Monoclinic Co2Ni11In9 from first principles

The starting structure is that of Ni13In9 (C2/m), with the Ni on one of its sites replaced by Co.

VASP relaxed the atoms and the lattice in PBE, with PBE PAW potentials (Co, Ni_pv, In_d), a 520 eV cutoff, Gaussian smearing of 0.1 eV and 5×5×4 k-points along the computed cell's own vectors. The spins are collinear and spin–orbit coupling is left out, so no moment has an orbital part. An atom's moment is the part within a sphere round it, so the atoms' moments needn't add up to the cell's. In a test, such moments on V to Ni lay typically 0.2 to 0.4 μB from measured ordered moments. In a test, a search of spin orders like the one below ended with antiparallel spins for three in four known antiferromagnets, and with parallel ones for seven in eight ferromagnets.

Computing times, on virtual CPUs of a shared server
Method | k-points | Work | Runs | Total CPU time
PBE (VASP) | 5×5×4 | 1 cell of 22 atoms, relaxed | 5 | 13 h
A total includes any relaxation, mostly from another method's geometry, and further runs for band edges, spin states, other properties or references, whose cells and meshes can differ.

The PBE formation energy is against the pure elements, each relaxed by the same method, and has no fitted corrections. In a test on known compounds, such values lay typically 0.05 eV per atom from measured enthalpies, and over 0.18 in one case of ten. It doesn't show whether the crystal is stable against other compounds.

The crystal is monoclinic (C2/m). Its 22-atom cell in extended XYZ format, in Å:
22
Lattice="5.2636 -4.2101 -0.0108 5.2636 4.2101 -0.0108 -5.273 0 7.4245" pbc="T T T"
Co 2.636 0 0.16
Co 2.618 0 7.243
Ni -1.217 2.037 6.238
Ni -0.005 2.105 3.707
Ni 4.044 0 2.386
Ni -1.217 -2.037 6.238
Ni 1.211 0 5.017
Ni 2.627 -1.984 3.701
Ni 6.472 2.037 1.165
Ni 6.472 -2.037 1.165
Ni 2.627 1.984 3.701
Ni 0 0 0
Ni -0.005 -2.105 3.707
In 1.437 -2.44 6
In -1.408 0 4.582
In 1.281 0 2.476
In 1.437 2.44 6
In 3.973 0 4.926
In 5.264 0 -0.011
In 3.818 2.44 1.403
In 3.818 -2.44 1.403
In 6.662 0 2.821

Spin moments in μB, in the same order of atoms:
PBE: 0.86 −0.86 0.00 0.00 0.05 0.00 −0.05 0.00 0.00 0.00 0.00 0.00 0.00 −0.01 0.00 0.00 −0.01 0.00 0.00 0.01 0.01 0.00

Property | Method and value
Net spin moment of the 22-atom cell | PBE gives 0.00 μB
Formation energy | PBE gives −0.058 eV/atom
Volume | PBE gives 14.94 Å³ per atom

In PBE the state given has antiparallel spins that cancel, and no gap or one of under 0.1 eV. Its spins started with sizes of 2.5 μB on Co. The crystal was first relaxed from a start with parallel spins, and one other pattern of signs was then tried at that geometry. That lay 6 meV per atom of Co below the first state, so it was relaxed in its turn and is the one given. The first had parallel spins, with a net moment of 1.41 μB for this cell. So small a difference leaves the true order open. The relaxation kept the symmetry of the atoms and their starting spins. Any distortions of under 0.02 Å were then averaged out.